Trigonal AuAgPdSn from first principles

This crystal was built from AuCuPdSn (P3m1; itself made from AuSn by substitution) by replacing Cu by Ag.

How was it computed?
PBEsol: plane-wave DFT (VASP), gave the structure
PET-OMat-S: machine-learned potential, relaxed for itself

Computing times, on virtual CPUs of a shared server
Method | k-points | One run
PBEsol (VASP) | 10×10×7 | 3.4 min on 1 CPU
PET-OMat-S | n/a | under 1 s on 1 CPU
One run is the wall time to compute the 4-atom cell from scratch, at fixed geometry with those k-points, plus any analysis of its bands, orbitals and charges, which differs between methods.

A machine-learned potential finds that this structure, once disturbed, distorts and gains at least 242 meV per atom. The density of states is a broadened average over interpolated bands, and can be 20% or more from the value at the Fermi level itself. The Fermi velocity is from interpolated bands, which at times puts it 10 to 20% too low.

What does the calculation predict?
Formation energy (eV/atom): PBEsol gives 0.084, PET-OMat-S gives 0.026
Volume per atom (Å³): PBEsol gives 20.26, PET-OMat-S gives 21.49
Density of states at E_F (states/eV per atom): PBEsol gives 0.45
Mean Fermi velocity (10⁵ m/s): PBEsol gives 7.1

It has no band gap in PBEsol. With 13×13×9 k-points in place of 10×10×7, PBEsol gives a mean Fermi velocity of 7.8 × 10⁵ m/s.

What is known of its stability?
At 0 K, PET-OMat-S finds it unstable against strain. In PBEsol it is unstable against its elements.

Where are the atoms?
The crystal is trigonal (P3m1). Its primitive cell in fractional coordinates:
a, b, c = 4.124, 4.124, 5.502 Å; α, β, γ = 90°, 90°, 120°
Ag 0.3333 0.6667 0.0074
Pd 0.6667 0.3333 0.2579
Sn 0 0 0.7381
Au 0.3333 0.6667 0.4966